Crystal record: CaZnBr4 (P2/m)

This crystal was modelled from MgZnBr4 (P2/m; itself made from MgCl2 by substitution) by replacing Mg by Ca.

How was it computed?
VASP relaxed the cell in rev-vdW-DF2, with PBE PAW potentials (Ca_sv, Zn, Br), a 500 eV cutoff, Gaussian smearing of 0.02 eV.

Computing times, on virtual CPUs of a shared server
Method | k-points | One run
rev-vdW-DF2 (VASP) | 4×7×4 | 2.5 min on 1 CPU
One run is the wall time to compute the 6-atom cell from scratch, at fixed geometry with those k-points, plus any analysis of its bands, orbitals and charges, which differs between methods.

The formation energy's elemental references include the Br2 molecule.

Where are the atoms?
The crystal is monoclinic (P2/m). Its primitive cell in fractional coordinates:
a, b, c = 6.263, 3.953, 6.95 Å; α, β, γ = 90°, 89.62°, 90°
Ca 0 0 0
Zn 0 0.5 0.5
Br 0.2542 0.5 0.1888
Br 0.7615 0 0.3552
Br 0.2384 0 0.6448
Br 0.7458 0.5 0.8112

Ca has 6 Br at 2.86 to 2.88 Å; Zn has 6 Br at 2.68 Å.

What does the calculation predict?
Property | rev-vdW-DF2
Band gap (eV) | 2.75
Formation energy (eV/atom) | −1.660
Volume per atom (Å³) | 28.67
Harmonic-mean electron mass (m_e) | 0.357
Harmonic-mean hole mass (m_e) | 0.90

In rev-vdW-DF2 the gap is direct; the valence edge is mainly Br p; the conduction edge is mainly Zn s and Br p.